Relaxed structures: Mo4S5Se3

One point defect at a time was put into Mo4S5Se3: S vacancy (site 4 of 5); Mo vacancy (site 2 of 4); S-on-Mo antisite (site 4 of 4). The perfect cell has 36 atoms. Its lattice was held, and the atoms relaxed.

A neutral S vacancy (site 4 of 5) in Mo4S5Se3 (P3m1), 36-atom cell, relaxed in PBE+D3(BJ) (VASP):
{"group": "P31m", "cell": {"a": 5.533, "c": 24.634}, "sites": [["Mo", "1a", 0, 0, 0.3737], ["Mo", "1a", 0, 0, 0.8781], ["Mo", "2b", "1/3", "2/3", 0.3736], ["Mo", "2b", "1/3", "2/3", 0.8782], ["Mo", "3c", 0, 0.6641, 0.1201], ["Mo", "3c", 0, 0.6667, 0.6258], ["S", "2b", "1/3", "2/3", 0.0577], ["S", "3c", 0, 0.6665, 0.4366], ["S", "3c", 0, 0.6667, 0.8152], ["S", "3c", 0, 0.667, 0.9411], ["S", "3c", 0, 0.667, 0.3107], ["Se", "1a", 0, 0, 0.1873], ["Se", "1a", 0, 0, 0.5565], ["Se", "1a", 0, 0, 0.6951], ["Se", "2b", "1/3", "2/3", 0.19], ["Se", "2b", "1/3", "2/3", 0.5565], ["Se", "2b", "1/3", "2/3", 0.6951]]}

A neutral Mo vacancy (site 2 of 4) in Mo4S5Se3 (P3m1), 36-atom cell, spin-polarized, relaxed in PBE+D3(BJ) (VASP):
{"group": "P31m", "cell": {"a": 5.533, "c": 24.634}, "sites": [["Mo", "1a", 0, 0, 0.1204], ["Mo", "2b", "1/3", "2/3", 0.1204], ["Mo", "2b", "1/3", "2/3", 0.6258], ["Mo", "3c", 0, 0.3338, 0.8783], ["Mo", "3c", 0, 0.3339, 0.3731], ["S", "1a", 0, 0, 0.3102], ["S", "1a", 0, 0, 0.4357], ["S", "1a", 0, 0, 0.8157], ["S", "1a", 0, 0, 0.9412], ["S", "2b", "1/3", "2/3", 0.3102], ["S", "2b", "1/3", "2/3", 0.4363], ["S", "2b", "1/3", "2/3", 0.8152], ["S", "2b", "1/3", "2/3", 0.9412], ["S", "3c", 0, 0.3333, 0.0581], ["Se", "3c", 0, 0.3126, 0.6935], ["Se", "3c", 0, 0.3127, 0.558], ["Se", "3c", 0, 0.3333, 0.1901]]}

A neutral S-on-Mo antisite (site 4 of 4) in Mo4S5Se3 (P3m1), 36-atom cell, spin-polarized, relaxed in PBE+D3(BJ) (VASP):
{"group": "P31m", "cell": {"a": 5.533, "c": 24.634}, "sites": [["Mo", "1a", 0, 0, 0.6261], ["Mo", "2b", "1/3", "2/3", 0.1255], ["Mo", "2b", "1/3", "2/3", 0.6261], ["Mo", "3c", 0, 0.3333, 0.8762], ["Mo", "3c", 0, 0.3337, 0.376], ["S", "1a", 0, 0, 0.09], ["S", "1a", 0, 0, 0.3133], ["S", "1a", 0, 0, 0.4388], ["S", "1a", 0, 0, 0.8133], ["S", "1a", 0, 0, 0.9393], ["S", "2b", "1/3", "2/3", 0.313], ["S", "2b", "1/3", "2/3", 0.4389], ["S", "2b", "1/3", "2/3", 0.8132], ["S", "2b", "1/3", "2/3", 0.9389], ["S", "3c", 0, 0.3539, 0.0576], ["Se", "3c", 0, 0.3262, 0.1942], ["Se", "3c", 0, 0.3333, 0.5569], ["Se", "3c", 0, 0.3333, 0.6953]]}
